Orthorhombic Pd6AuIn5 from first principles

The starting structure is a calculated one from the Alexandria database (agm006105655).

Method
VASP relaxed the cell in r2SCAN, with PBE PAW potentials (Pd, In_d, Au), a 450 eV cutoff, Gaussian smearing of 0.1 eV. A copy was also relaxed with PBEsol (VASP) and the machine-learned potential PET-MAD-S 1.6.

Computing times, on virtual CPUs of a shared Intel Xeon server
Method | k-points | One run
r2SCAN (VASP) | 7×7×7 | 5 min on 6 CPUs
PBEsol (VASP) | 7×7×7 | 5 min on 2 CPUs
PET-MAD-S 1.6 | n/a | under 1 s on 1 CPU
One run is the wall time to compute the 12-atom cell from scratch, at fixed geometry with those k-points, plus any analysis of its bands, orbitals and charges, which differs between methods.

The density of states is a broadened average over interpolated bands, and can be 20% or more from the value at the Fermi level itself.

Properties
Property | r2SCAN | PBEsol | PET-MAD-S 1.6
Formation energy (eV/atom) | −0.526 | −0.495 | −0.537
Volume per atom (Å³) | 17.27 | 16.86 | 17.23
Bulk modulus (GPa) | n/a | n/a | 121
Density of states within 0.4 eV of E_F (states/eV per atom) | 0.35 | 0.37 | n/a
Highest phonon at Γ (cm⁻¹) | n/a | 186 | 184

It has no band gap in r2SCAN.

Stability
At 0 K, PBEsol finds no imaginary vibration at the zone centre.

Structure
The crystal is orthorhombic (Immm). Its primitive cell in POSCAR format:
Pd6AuIn5
1.0
-4.5608 0 0
0 6.6031 0
2.2804 -3.3015 -6.8813
Pd In Au
6 5 1
Direct
0 0.2643 0
0 0.7357 0
0.672 0.9149 0.344
0.328 0.0851 0.656
0.672 0.4292 0.344
0.328 0.5708 0.656
0.5 0.5 0
0.843 0.843 0.686
0.157 0.157 0.314
0.1684 0.6684 0.3368
0.8316 0.3316 0.6632
0.5 0 0